Relaxed structures: Cd2SeSO8

In Cd2SeSO8, a fraction x of the Cd atoms was replaced by Cu. Every composition used one cell of 12 atoms with 2 of these sites, and the atoms and the lattice relaxed.

Cu2SeSO8 (Amm2), spin-polarized, unstable to distortion according to a learned potential, relaxed in PBE (VASP):
{"group": "Amm2", "cell": {"a": 6.699, "b": 5.473, "c": 8.0}, "sites": [["Cu", "4c", 0.2549, 0, 0.997], ["O", "4c", 0.2132, 0, 0.2358], ["O", "4c", 0.3155, 0, 0.7568], ["O", "4d", 0, 0.2469, 0.9671], ["O", "4e", 0.5, 0.2237, 0.544], ["S", "2b", 0.5, 0, 0.6543], ["Se", "2a", 0, 0, 0.3443]]}
